Relaxed structures: ZnTe

A uniaxial stress strained ZnTe along [11-20]. Positive strain is tensile. The atoms and the rest of the lattice relaxed, so that the only stress is the imposed one.

ZnTe (P63mc), -0.75% uniaxial strain along [11-20], relaxed in PBEsol (GPAW):
{"group": "Cmc2_1", "cell": {"a": 4.246, "b": 7.431, "c": 28.034}, "sites": [["Te", "4a", 0, 0.0005, 0.4064], ["Te", "4a", 0, 0.3319, 0.0313], ["Te", "4a", 0, 0.3328, 0.2815], ["Te", "4a", 0, 0.3362, 0.6562], ["Zn", "4a", 0, 0.0001, 0.4998], ["Zn", "4a", 0, 0.3318, 0.1246], ["Zn", "4a", 0, 0.3325, 0.375], ["Zn", "4a", 0, 0.3351, 0.75]]}

ZnTe (P63mc), +0.75% uniaxial strain along [11-20], relaxed in PBEsol (GPAW):
{"group": "Cmc2_1", "cell": {"a": 4.31, "b": 7.39, "c": 27.951}, "sites": [["Te", "4a", 0, 0.0005, 0.4062], ["Te", "4a", 0, 0.3304, 0.156], ["Te", "4a", 0, 0.3338, 0.7814], ["Te", "4a", 0, 0.3348, 0.5311], ["Zn", "4a", 0, 0.0001, 0.5], ["Zn", "4a", 0, 0.3316, 0.2501], ["Zn", "4a", 0, 0.3341, 0.8751], ["Zn", "4a", 0, 0.3349, 0.6248]]}

ZnTe (P63mc), +1.5% uniaxial strain along [11-20], relaxed in PBEsol (GPAW):
{"group": "Cmc2_1", "cell": {"a": 4.343, "b": 7.369, "c": 27.911}, "sites": [["Te", "4a", 0, 0.0009, 0.4062], ["Te", "4a", 0, 0.3275, 0.1559], ["Te", "4a", 0, 0.3342, 0.7813], ["Te", "4a", 0, 0.3362, 0.531], ["Zn", "4a", 0, 0.0003, 0.5001], ["Zn", "4a", 0, 0.33, 0.2502], ["Zn", "4a", 0, 0.3349, 0.8752], ["Zn", "4a", 0, 0.3366, 0.6249]]}

ZnTe (P63mc), +1.5% uniaxial strain along [11-20], other dimensions held, relaxed in PBEsol (GPAW):
{"group": "Cmc2_1", "cell": {"a": 4.343, "b": 7.41, "c": 27.992}, "sites": [["Te", "4a", 0, 0.0007, 0.4062], ["Te", "4a", 0, 0.3291, 0.1559], ["Te", "4a", 0, 0.334, 0.7813], ["Te", "4a", 0, 0.3354, 0.531], ["Zn", "4a", 0, 0.0003, 0.5001], ["Zn", "4a", 0, 0.3309, 0.2502], ["Zn", "4a", 0, 0.3344, 0.8752], ["Zn", "4a", 0, 0.3357, 0.6249]]}
